Computed properties of Co3Au3Sn2 (R-3m)

The starting structure is that of Ni3Sn (Fm-3m), with Ni replaced by equal parts of Co and Au in one ordered arrangement.

Method
PBEsol: plane-wave DFT (VASP), gave the structure
r2SCAN+rVV10: meta-GGA DFT (our DFT code), at the PBEsol geometry
PBE: plane-wave DFT (our DFT code), relaxed for itself
LDA: all-electron DFT (FLEUR), at the PBEsol geometry

Computing times, on virtual CPUs of a shared Intel Xeon (Granite Rapids) server
Method | k-points | One run
PBEsol (VASP) | 11×11×11 | not given
PBE (our DFT code) | 11×11×11 | 86 s on 6 CPUs
LDA (FLEUR) | 11×11×11 | not given
r2SCAN+rVV10 (our DFT code) | 11×11×11 | 3.2 min on 8 CPUs
One run is the wall time to compute the 8-atom cell from scratch, at fixed geometry with those k-points, plus any analysis of its bands, orbitals and charges, which differs between methods.

A machine-learned potential finds that this structure, once disturbed, distorts and gains at least 59 meV per atom. The density of states is a broadened average over interpolated bands, and can be 20% or more from the value at the Fermi level itself. The spins were started parallel, and another order may lie lower.

Structure
The crystal is trigonal (R-3m). Its primitive cell in fractional coordinates:
a, b, c = 4.086, 4.086, 9.366 Å; α, β, γ = 102.6°, 102.6°, 60°
Co 0 0 0
Co 0.6412 0.6412 0.9235
Co 0.3588 0.3588 0.0765
Sn 0.2671 0.2671 0.8012
Sn 0.7329 0.7329 0.1988
Au 0.5 0.5 0.5
Au 0.1164 0.1164 0.3493
Au 0.8836 0.8836 0.6507

Properties
Method | Formation energy (eV/atom) | Spin moment per atom (μB) | Volume per atom (Å³) | Density of states at E_F (states/eV per atom)
PBEsol | 0.133 | 0.43 | 16.38 | 0.91
r2SCAN+rVV10 | n/a | 0.56 | n/a | 0.52
PBE | 0.146 | 0.46 | 17.63 | 0.80
LDA | n/a | 0.38 | n/a | 1.01

It has no band gap in PBEsol, and the states at the Fermi level are mainly Co d. The machine-learned potential MACE-MPA-0 has no result, as it relaxes the parent to another structure.

Stability
In PBEsol it is unstable against its elements.